Computed properties of Cd2Zn (I4/mmm)

Cd2Zn was modelled from Ag2Zn (Immm; itself made from Ag by substitution) by replacing Ag by Cd.

How was it computed?
We optimised the atoms and lattice with plane-wave PBE in GPAW, keeping the symmetry. For comparison we relaxed it with the machine-learned potential PET-OMAD-S and LDA (VASP).

Computing times, on virtual CPUs of a shared server
Method | k-points | One run
PBE (GPAW) | 13×13×13 | 3 min on 6 CPUs
LDA (VASP) | 13×13×13 | not given
r2SCAN (VASP) | 13×13×13 | not given
PET-OMAD-S | n/a | under 1 s on 1 CPU
One run is the wall time to compute the 3-atom cell from scratch, at fixed geometry with those k-points, plus any analysis of its bands, orbitals and charges, which differs between methods.

A machine-learned potential finds that this structure, once disturbed, distorts and gains at least 20 meV per atom. The density of states is a broadened average over interpolated bands, and can be 20% or more from the value at the Fermi level itself. The Fermi velocity is from interpolated bands, which at times puts it 10 to 20% too low.

Where are the atoms?
{"space_group": "I4/mmm (No. 139)", "abc_angstrom": [3.067, 3.067, 12.874], "angles": [90, 90, 90], "sites": [["Zn", "2a", 0, 0, 0], ["Cd", "4e", 0, 0, 0.3425]]}

What does the calculation predict?
Property | PBE | PET-OMAD-S | LDA
Formation energy (eV/atom) | 0.067 | 0.052 | 0.081
Volume per atom (Å³) | 20.18 | 18.67 | 18.10
Density of states at E_F (states/eV per atom) | 0.36 | n/a | 0.33
Highest phonon at Γ (cm⁻¹) | n/a | 129 | n/a
Mean Fermi velocity (10⁵ m/s) | 12.9 | n/a | 13.1

It has no band gap in PBE. Local-orbital PBE in the program SIESTA disagrees on the highest TO phonon at Γ, giving 166 cm⁻¹.

What is known of its stability?
At 0 K, local-orbital PBE in the program SIESTA finds no imaginary vibration at the zone centre, though PET-OMAD-S finds almost no stiffness against one strain. In PBE it is unstable against its elements.